Hf4AgSnN2 (P-6m2)

Hf4AgSnN2 was built from Hf4AuSnN2 (P-6m2) by replacing Au by Ag.

How was it computed?
r2SCAN: meta-GGA DFT (our DFT code), gave the structure
PBEsol: plane-wave DFT (our DFT code), relaxed for itself
PET-OMat-S: machine-learned potential, relaxed for itself

Computing times, on virtual CPUs of a shared AMD EPYC server
Method | k-points | One run
r2SCAN (our DFT code) | 14×14×3 | 96 s on 1 CPU
PBEsol (our DFT code) | 14×14×3 | 52 s on 1 CPU
r2SCAN+rVV10 (our DFT code) | 14×14×3 | 55 s on 1 CPU
OFR2 (VASP) | 14×14×3 | not given
HSE06 (our DFT code) | 11×11×3 | 39 s on 8 CPUs
HISS (our DFT code) | 11×11×3 | 44 s on 8 CPUs
PET-OMat-S | n/a | under 1 s on 1 CPU
One run is the wall time to compute the 8-atom cell from scratch, at fixed geometry with those k-points, plus any analysis of its bands, orbitals and charges, which differs between methods.

The resistivity is only the part that phonons cause in a perfect, ordered crystal, by the Boltzmann equation with harmonic phonons and no thermal expansion. In tests, half of 74 compounds measured 1.1 to 2 times r2SCAN's value, or 1.2 to 2.1 times PBEsol's, in part from their defects. A quarter measured more, carbides often several times as much, and a few about a third less than was computed. Spin-orbit coupling is left out, and can matter with Hf: in tests with Ta, W, Re, Ir and Pt, leaving it out put the resistivity 4 to 36% low. The mean over directions is the inverse of the mean conductivity, and is near a polycrystal's value.

What does the calculation predict?
Property | r2SCAN | PBEsol | PET-OMat-S
Formation energy (eV/atom) | −1.016 | −1.055 | −0.989
Volume per atom (Å³) | 16.30 | 15.98 | 16.51
Resistivity from phonons at 300 K (mean over directions), in μΩ cm | 30.6 | 26.1 | n/a
Bulk modulus (GPa) | n/a | 163 | 145

It has no band gap in r2SCAN, and the states at the Fermi level are mainly Hf d. It has none in HSE06 or HISS either.

What is known of its stability?
At 0 K, r2SCAN finds no imaginary vibration in a supercell of 400 atoms.

Where are the atoms?
The crystal is hexagonal (P-6m2). Its primitive cell in extended XYZ format, in Å:
8
Lattice="3.2361 0 0 -1.6181 2.8026 0 0 0 14.3821" pbc="T T T"
N 1.618 0.934 3.53
N 1.618 0.934 10.852
Sn 0 1.868 7.191
Hf 0 0 4.814
Hf 0 0 9.568
Hf 0 1.868 2.314
Hf 0 1.868 12.068
Ag 0 0 0